Orthorhombic Mg2Cd4Y3Ag3 from first principles

This crystal was modelled from Mg2YAg (F-43m) by replacing 66.7% of the Mg by Cd in an ordered pattern.

Structure relaxed by r2SCAN in our DFT code. Relaxed separately: the hybrid HSE06 (our DFT code), PBEsol (our DFT code) and OFR2 (VASP).

Computing times, on virtual CPUs of a shared AMD EPYC server
Method | k-points | One run
r2SCAN (our DFT code) | 7×7×7 | 2.5 min on 2 CPUs
PBEsol (our DFT code) | 7×7×7 | 2.6 min on 1 CPU
OFR2 (VASP) | 7×7×7 | not given
r2SCAN+SOC (our DFT code) | 7×7×7 | 7.9 min on 8 CPUs
HSE06 (our DFT code) | 7×7×7 | 99 s on 16 CPUs
One run is the wall time to compute the 12-atom cell from scratch, at fixed geometry with those k-points, plus any analysis of its bands, orbitals and charges, which differs between methods.

HSE06 tends to make a metal's bands too wide and its moments too large, so a GGA is often nearer to measurement. OFR2 is an orbital-free form of r2SCAN, made for metals, which takes the density's Laplacian in place of the kinetic energy density. The density of states is a broadened average over interpolated bands, and can be 20% or more from the value at the Fermi level itself.

{"space_group": "Imm2 (No. 44)", "abc_angstrom": [4.962, 14.91, 7.003], "angles": [90, 90, 90], "sites": [["Cd", "4d", 0, 0.3318, 0.5006], ["Cd", "2a", 0, 0, 0.4962], ["Mg", "4d", 0, 0.167, 0.2473], ["Cd", "2b", 0, 0.5, 0.2541], ["Y", "4d", 0, 0.3376, 0.0049], ["Y", "2a", 0, 0, 0.9911], ["Ag", "4d", 0, 0.1729, 0.7555], ["Ag", "2b", 0.5, 0, 0.2422]]}

Property | r2SCAN | HSE06 | PBEsol | OFR2
Formation energy (eV/atom) | −0.266 | −0.281 | −0.281 | −0.251
Volume per atom (Å³) | 21.59 | 21.92 | 20.87 | 20.96
Bulk modulus (GPa) | 66 | n/a | 70 | n/a
Density of states within 0.4 eV of E_F (states/eV per atom) | 0.40 | 0.35 | 0.43 | 0.42
Shear modulus (GPa) | 26 | n/a | 27 | n/a
Debye temperature from elasticity (K) | 230 | n/a | 233 | n/a

It has no band gap in r2SCAN. It has none in HSE06 either. The machine-learned potential SevenNet-0 has no result, as it relaxes the crystal to another structure.

At 0 K, PBEsol finds no imaginary vibration at the zone centre. Its r2SCAN energy of mixing from Mg2YAg and Cd2YAg in the F-43m structure is +13 meV/atom.